Relaxed structures: Y4Bi3Sb

One point defect at a time was put into Y4Bi3Sb: Sb vacancy; Bi-on-Sb antisite; Sb-on-Bi antisite. The perfect cell has 32 atoms. Its lattice was held, and the atoms relaxed.

Y4Bi3Sb (Pm-3m), relaxed in r2SCAN:
{"group": "Pm-3m", "cell": {"a": 6.293}, "sites": [["Bi", "3c", 0, 0.5, 0.5], ["Sb", "1a", 0, 0, 0], ["Y", "1b", 0.5, 0.5, 0.5], ["Y", "3d", 0, 0, 0.5]]}

A neutral Sb vacancy in Y4Bi3Sb (Pm-3m), 32-atom cell, relaxed in r2SCAN:
{"group": "Im-3m", "cell": {"a": 12.586}, "sites": [["Bi", "24h", 0, 0.2488, 0.2488], ["Sb", "6b", 0, 0, 0.5], ["Y", "8c", 0.25, 0.25, 0.25], ["Y", "12d", 0, 0.25, 0.5], ["Y", "12e", 0, 0, 0.2554]]}

A neutral Sb vacancy in Y4Bi3Sb (Pm-3m), 32-atom cell, relaxed in PBE:
{"group": "Im-3m", "cell": {"a": 12.59}, "sites": [["Bi", "24h", 0, 0.2489, 0.2489], ["Sb", "6b", 0, 0, 0.5], ["Y", "8c", 0.25, 0.25, 0.25], ["Y", "12d", 0, 0.25, 0.5], ["Y", "12e", 0, 0, 0.2553]]}

A neutral Bi-on-Sb antisite in Y4Bi3Sb (Pm-3m), 32-atom cell, relaxed in r2SCAN:
{"group": "Im-3m", "cell": {"a": 12.586}, "sites": [["Bi", "2a", 0, 0, 0], ["Bi", "24h", 0, 0.2501, 0.2501], ["Sb", "6b", 0, 0, 0.5], ["Y", "8c", 0.25, 0.25, 0.25], ["Y", "12d", 0, 0.25, 0.5], ["Y", "12e", 0, 0, 0.2522]]}

A neutral Bi-on-Sb antisite in Y4Bi3Sb (Pm-3m), 32-atom cell, relaxed in PBE:
{"group": "Im-3m", "cell": {"a": 12.59}, "sites": [["Bi", "2a", 0, 0, 0], ["Bi", "24h", 0, 0.2501, 0.2501], ["Sb", "6b", 0, 0, 0.5], ["Y", "8c", 0.25, 0.25, 0.25], ["Y", "12d", 0, 0.25, 0.5], ["Y", "12e", 0, 0, 0.2526]]}

A neutral Sb-on-Bi antisite in Y4Bi3Sb (Pm-3m), 32-atom cell, relaxed in r2SCAN:
{"group": "I4/mmm", "cell": {"a": 12.586, "c": 12.586}, "sites": [["Bi", "2b", 0, 0, 0.5], ["Bi", "4c", 0, 0.5, 0], ["Bi", "16n", 0, 0.2499, 0.2499], ["Sb", "2a", 0, 0, 0], ["Sb", "8h", 0.2499, 0.2499, 0], ["Y", "4d", 0, 0.5, 0.25], ["Y", "4e", 0, 0, 0.2478], ["Y", "8f", 0.25, 0.25, 0.25], ["Y", "8i", 0, 0.2479, 0], ["Y", "8j", 0, 0.25, 0.5]]}

A neutral Sb-on-Bi antisite in Y4Bi3Sb (Pm-3m), 32-atom cell, relaxed in PBE:
{"group": "I4/mmm", "cell": {"a": 12.59, "c": 12.59}, "sites": [["Bi", "2b", 0, 0, 0.5], ["Bi", "4c", 0, 0.5, 0], ["Bi", "16n", 0, 0.2499, 0.2499], ["Sb", "2a", 0, 0, 0], ["Sb", "8h", 0.2499, 0.2499, 0], ["Y", "4d", 0, 0.5, 0.25], ["Y", "4e", 0, 0, 0.2475], ["Y", "8f", 0.25, 0.25, 0.25], ["Y", "8i", 0, 0.2475, 0], ["Y", "8j", 0, 0.25, 0.5]]}
